Crystal record: MgGa2As2 (Cmmm)

MgGa2As2 was derived from CdAl2Bi2 (Cmmm; itself made from InSn4 by substitution) by replacing Al by Ga, then replacing Bi by As, then replacing Cd by Mg.

The geometry is from LDA (420 eV cutoff) under symmetry constraints. Values from the machine-learned potential PET-OMAD-S follow a separate relaxation.

Computing times, on virtual CPUs of a shared Intel Xeon (Granite Rapids) server
Method | k-points | One run
LDA | 14×10×10 | 2.8 min on 1 CPU
PET-OMAD-S | n/a | under 1 s on 1 CPU
One run is the wall time to compute the 5-atom cell from scratch, at fixed geometry with those k-points, plus any analysis of its bands, orbitals and charges, which differs between methods.

A machine-learned potential finds that this structure, once disturbed, distorts and gains at least 134 meV per atom. The density of states is a broadened average over interpolated bands, and can be 20% or more from the value at the Fermi level itself. In a related crystal, the density of states at E_F still moved on a denser k-mesh.

Method | Formation energy (eV/atom) | Volume per atom (Å³) | Density of states at E_F (states/eV per atom)
LDA | 0.097 | 19.54 | 0.37
PET-OMAD-S | 0.105 | 20.20 | n/a

It has no band gap in LDA, and the states at the Fermi level are mainly Ga p and As p.

At 0 K, PET-OMAD-S finds it unstable, with imaginary vibration at the zone centre (down to 120i cm⁻¹). In LDA it is unstable against its elements.

The crystal is orthorhombic (Cmmm). Its primitive cell in POSCAR format:
MgGa2As2
1.0
0 0 -2.7214
-3.7267 0 0
-1.8634 9.6348 0
Ga Mg As
2 1 2
Direct
0 0.3922 0.2155
0 0.6078 0.7845
0 0 0
0 0.8022 0.3956
0 0.1978 0.6044